Relaxed structures: Sr2NiCuP2

Films of Sr2NiCuP2 with (11-20) faces were cut to different thicknesses. Each has the bulk's composition, and bare surfaces. The in-plane lattice was held at the bulk's, and all atoms relaxed.

The (11-20) surface of Sr2NiCuP2 (P-6m2), 4.0 Å film, relaxed in r2SCAN:
12
Lattice="8.8125 0 0 0 6.9105 0 0 0 14.9767" pbc="T T F"
Sr 2.198 3.451 6.422
Sr 6.614 3.451 6.422
P 4.406 1.231 6.47
Ni 0 0.9 6.692
P 0 5.706 6.724
Cu 4.406 5.992 6.76
Cu 4.406 2.537 8.217
P 0 2.251 8.253
Ni 0 4.355 8.284
P 4.406 4.686 8.506
Sr 2.198 6.907 8.555
Sr 6.614 6.907 8.555

The (11-20) surface of Sr2NiCuP2 (P-6m2), 4.0 Å film, relaxed in PBEsol:
12
Lattice="8.7267 0 0 0 6.8455 0 0 0 14.9767" pbc="T T F"
Sr 2.162 3.367 6.434
Sr 6.565 3.367 6.434
P 4.363 1.163 6.469
P 0 5.769 6.503
Cu 4.363 5.869 6.754
Ni 0 1.001 6.875
Ni 0 4.424 8.102
Cu 4.363 2.446 8.222
P 0 2.346 8.474
P 4.363 4.586 8.507
Sr 2.162 6.79 8.542
Sr 6.565 6.79 8.542

The (11-20) surface of Sr2NiCuP2 (P-6m2), 5.9 Å film, relaxed in r2SCAN:
18
Lattice="8.8125 0 0 0 6.9105 0 0 0 16.9534" pbc="T T F"
P 4.406 1.292 6.366
Sr 2.21 3.411 6.395
Sr 6.602 3.411 6.395
P 0 5.697 6.62
Cu 4.406 6.04 6.817
Ni 0 0.956 6.856
Sr 2.194 0.018 8.477
Sr 6.619 0.018 8.477
Cu 4.406 2.207 8.477
P 0 2.374 8.477
P 4.406 4.49 8.477
Ni 0 4.563 8.477
Ni 0 0.956 10.098
Cu 4.406 6.04 10.136
P 0 5.697 10.333
P 4.406 1.292 10.588
Sr 2.21 3.411 10.558
Sr 6.602 3.411 10.558

The (11-20) surface of Sr2NiCuP2 (P-6m2), 5.9 Å film, relaxed in PBEsol:
18
Lattice="8.7267 0 0 0 6.8455 0 0 0 16.9534" pbc="T T F"
P 4.363 1.28 6.374
Sr 2.186 3.381 6.418
Sr 6.541 3.381 6.418
P 0 5.646 6.614
Cu 4.363 5.972 6.825
Ni 0 0.959 6.85
Sr 2.162 0.016 8.477
Sr 6.565 0.016 8.477
Cu 4.363 2.167 8.477
P 0 2.363 8.477
P 4.363 4.431 8.477
Ni 0 4.532 8.477
Ni 0 0.959 10.103
Cu 4.363 5.972 10.128
P 0 5.646 10.34
Sr 2.186 3.381 10.536
Sr 6.541 3.381 10.536
P 4.363 1.28 10.58

The (11-20) surface of Sr2NiCuP2 (P-6m2), 7.9 Å film, relaxed in r2SCAN:
24
Lattice="8.8125 0 0 0 6.9105 0 0 0 18.9301" pbc="T T F"
P 4.406 1.3 6.431
Sr 2.186 3.408 6.374
Sr 6.626 3.408 6.374
P 0 5.716 6.591
Cu 4.406 6.03 6.713
Ni 0 0.963 6.833
P 4.406 4.554 8.387
Sr 2.207 0 8.462
Sr 6.605 0 8.462
P 0 2.316 8.497
Cu 4.406 2.266 8.502
Ni 0 4.59 8.456
Cu 4.406 5.721 10.428
P 0 5.771 10.434
Ni 0 1.135 10.474
P 4.406 1.099 10.543
Sr 2.207 3.455 10.468
Sr 6.605 3.455 10.468
Ni 0 4.418 12.097
Cu 4.406 2.575 12.217
P 0 2.261 12.339
P 4.406 4.755 12.5
Sr 2.186 6.864 12.556
Sr 6.626 6.864 12.556

The (11-20) surface of Sr2NiCuP2 (P-6m2), 7.9 Å film, relaxed in PBEsol:
24
Lattice="8.7267 0 0 0 6.8455 0 0 0 18.9301" pbc="T T F"
Sr 2.152 3.375 6.405
Sr 6.575 3.375 6.405
P 4.363 1.294 6.459
P 0 5.652 6.6
Cu 4.363 5.962 6.719
Ni 0 0.957 6.841
P 4.363 4.504 8.396
Sr 2.179 0 8.468
Sr 6.548 0 8.468
Cu 4.363 2.235 8.522
P 0 2.31 8.497
Ni 0 4.561 8.484
Ni 0 1.138 10.446
P 0 5.733 10.433
Cu 4.363 5.658 10.408
P 4.363 1.081 10.534
Sr 2.179 3.423 10.462
Sr 6.548 3.423 10.462
Ni 0 4.38 12.089
Cu 4.363 2.54 12.211
P 0 2.23 12.33
P 4.363 4.717 12.471
Sr 2.152 6.798 12.525
Sr 6.575 6.798 12.525

The (11-20) surface of Sr2NiCuP2 (P-6m2), 9.9 Å film, relaxed in r2SCAN:
30
Lattice="8.8125 0 0 0 6.9105 0 0 0 20.9068" pbc="T T F"
P 4.406 1.308 6.365
Sr 2.175 3.413 6.358
Sr 6.637 3.413 6.358
P 0 5.734 6.621
Cu 4.406 6.043 6.715
Ni 0 0.995 6.857
Cu 4.406 2.255 8.434
P 4.406 4.555 8.399
Sr 2.198 0.001 8.451
Sr 6.615 0.001 8.451
P 0 2.328 8.546
Ni 0 4.559 8.459
Ni 0 1.139 10.453
P 4.406 1.155 10.453
Sr 2.215 3.443 10.453
Sr 6.597 3.443 10.453
P 0 5.703 10.453
Cu 4.406 5.742 10.453
P 0 2.328 12.36
Ni 0 4.559 12.448
Sr 2.198 0.001 12.456
Sr 6.615 0.001 12.456
Cu 4.406 2.255 12.472
P 4.406 4.555 12.508
Ni 0 0.995 14.05
Cu 4.406 6.043 14.191
P 0 5.734 14.286
P 4.406 1.308 14.542
Sr 2.175 3.413 14.549
Sr 6.637 3.413 14.549

The (11-20) surface of Sr2NiCuP2 (P-6m2), 9.9 Å film, relaxed in PBEsol:
30
Lattice="8.7267 0 0 0 6.8455 0 0 0 20.9068" pbc="T T F"
P 4.363 1.3 6.393
Sr 2.149 3.383 6.403
Sr 6.577 3.383 6.403
P 0 5.679 6.636
Cu 4.363 5.976 6.734
Ni 0 0.993 6.875
P 4.363 4.507 8.422
Sr 2.173 0.001 8.469
Sr 6.553 0.001 8.469
Cu 4.363 2.227 8.454
Ni 0 4.525 8.479
P 0 2.314 8.566
Ni 0 1.119 10.453
P 4.363 1.139 10.453
Sr 2.191 3.41 10.453
Sr 6.535 3.41 10.453
P 0 5.655 10.453
Cu 4.363 5.681 10.453
P 0 2.314 12.341
Sr 2.173 0.001 12.438
Sr 6.553 0.001 12.438
Ni 0 4.525 12.427
Cu 4.363 2.227 12.453
P 4.363 4.507 12.485
Ni 0 0.993 14.032
Cu 4.363 5.976 14.173
P 0 5.679 14.271
P 4.363 1.3 14.514
Sr 2.149 3.383 14.504
Sr 6.577 3.383 14.504
